Relaxed structures: ZnTe

Films of ZnTe with (110) faces were cut to different thicknesses. Each has the bulk's composition, and bare surfaces. The in-plane lattice was held at the bulk's, and all atoms relaxed.

The (110) surface of ZnTe (F-43m), 4.3 Å film, relaxed in r2SCAN (VASP):
4
Lattice="6.1125 0 0 0 4.3222 0 0 0 15.1416" pbc="T T F"
Te 4.357 0 6.272
Zn 3.283 2.161 7.237
Zn 0.227 0 7.905
Te 1.301 2.161 8.869

The (110) surface of ZnTe (F-43m), 4.3 Å film, relaxed in LDA (CP2K):
4
Lattice="6.0251 0 0 0 4.2604 0 0 0 15.1416" pbc="T T F"
Te 4.294 0 6.273
Zn 3.238 2.13 7.25
Zn 0.225 0 7.891
Te 1.281 2.13 8.869

The (110) surface of ZnTe (F-43m), 8.6 Å film, relaxed in r2SCAN (VASP):
8
Lattice="6.1125 0 0 0 4.3222 0 0 0 19.4248" pbc="T T F"
Te 4.568 0 6.258
Zn 3.372 2.161 7.036
Zn 5.951 0 8.487
Te 1.389 2.161 8.7
Te 4.446 0 10.724
Zn 2.895 2.161 10.938
Zn 0.316 0 12.389
Te 1.512 2.161 13.166

The (110) surface of ZnTe (F-43m), 8.6 Å film, relaxed in LDA (CP2K):
8
Lattice="6.0251 0 0 0 4.2604 0 0 0 19.4248" pbc="T T F"
Te 4.517 0 6.303
Zn 3.318 2.13 7.068
Zn 5.866 0 8.519
Te 1.362 2.13 8.717
Te 4.375 0 10.707
Zn 2.853 2.13 10.906
Zn 0.306 0 12.357
Te 1.504 2.13 13.122

The (110) surface of ZnTe (F-43m), 12.8 Å film, relaxed in r2SCAN (VASP):
12
Lattice="6.1125 0 0 0 4.3222 0 0 0 23.7079" pbc="T T F"
Te 4.619 0 6.247
Zn 3.412 2.161 6.991
Zn 5.992 0 8.492
Te 1.423 2.161 8.65
Te 4.507 0 10.727
Zn 2.968 2.161 10.823
Zn 6.025 0 12.885
Te 1.451 2.161 12.981
Te 4.48 0 15.058
Zn 2.936 2.161 15.216
Zn 0.356 0 16.717
Te 1.563 2.161 17.461

The (110) surface of ZnTe (F-43m), 12.8 Å film, relaxed in PBEsol (Quantum ESPRESSO):
12
Lattice="6.0648 0 0 0 4.2885 0 0 0 23.7079" pbc="T T F"
Te 4.596 0 6.263
Zn 3.388 2.144 7.033
Zn 5.94 0 8.506
Te 1.406 2.144 8.682
Te 4.472 0 10.726
Zn 2.942 2.144 10.835
Zn 5.974 0 12.873
Te 1.439 2.144 12.982
Te 4.439 0 15.026
Zn 2.908 2.144 15.202
Zn 0.355 0 16.675
Te 1.563 2.144 17.444

The (110) surface of ZnTe (F-43m), 12.8 Å film, relaxed in LDA (CP2K):
12
Lattice="6.0251 0 0 0 4.2604 0 0 0 23.7079" pbc="T T F"
Te 4.567 0 6.326
Zn 3.362 2.13 7.07
Zn 5.907 0 8.552
Te 1.397 2.13 8.706
Te 4.439 0 10.743
Zn 2.923 2.13 10.839
Zn 5.935 0 12.869
Te 1.426 2.13 12.965
Te 4.409 0 15.002
Zn 2.894 2.13 15.156
Zn 0.35 0 16.638
Te 1.555 2.13 17.382

The (110) surface of ZnTe (F-43m), 17.1 Å film, relaxed in r2SCAN (VASP):
16
Lattice="6.1125 0 0 0 4.3222 0 0 0 27.9911" pbc="T T F"
Te 4.643 0 6.228
Zn 3.427 2.161 6.953
Zn 6.002 0 8.483
Te 1.44 2.161 8.614
Te 4.532 0 10.72
Zn 2.994 2.161 10.772
Zn 6.054 0 12.892
Te 1.471 2.161 12.931
Te 4.527 0 15.061
Zn 2.998 2.161 15.1
Zn 6.05 0 17.219
Te 1.476 2.161 17.271
Te 4.496 0 19.377
Zn 2.945 2.161 19.508
Zn 0.371 0 21.038
Te 1.586 2.161 21.764

The (110) surface of ZnTe (F-43m), 17.1 Å film, relaxed in PBEsol (Quantum ESPRESSO):
16
Lattice="6.0648 0 0 0 4.2885 0 0 0 27.9911" pbc="T T F"
Te 4.62 0 6.26
Zn 3.407 2.144 7.019
Zn 5.959 0 8.507
Te 1.426 2.144 8.666
Te 4.495 0 10.729
Zn 2.967 2.144 10.81
Zn 5.998 0 12.885
Te 1.453 2.144 12.948
Te 4.485 0 15.043
Zn 2.966 2.144 15.106
Zn 5.999 0 17.181
Te 1.463 2.144 17.262
Te 4.458 0 19.325
Zn 2.926 2.144 19.484
Zn 0.375 0 20.972
Te 1.587 2.144 21.731

The (110) surface of ZnTe (F-43m), 17.1 Å film, relaxed in LDA (CP2K):
16
Lattice="6.0251 0 0 0 4.2604 0 0 0 27.9911" pbc="T T F"
Te 4.588 0 6.341
Zn 3.38 2.13 7.077
Zn 5.922 0 8.571
Te 1.414 2.13 8.711
Te 4.464 0 10.767
Zn 2.948 2.13 10.834
Zn 5.964 0 12.901
Te 1.445 2.13 12.955
Te 4.457 0 15.036
Zn 2.952 2.13 15.091
Zn 5.961 0 17.157
Te 1.451 2.13 17.224
Te 4.427 0 19.28
Zn 2.91 2.13 19.42
Zn 0.367 0 20.915
Te 1.575 2.13 21.65
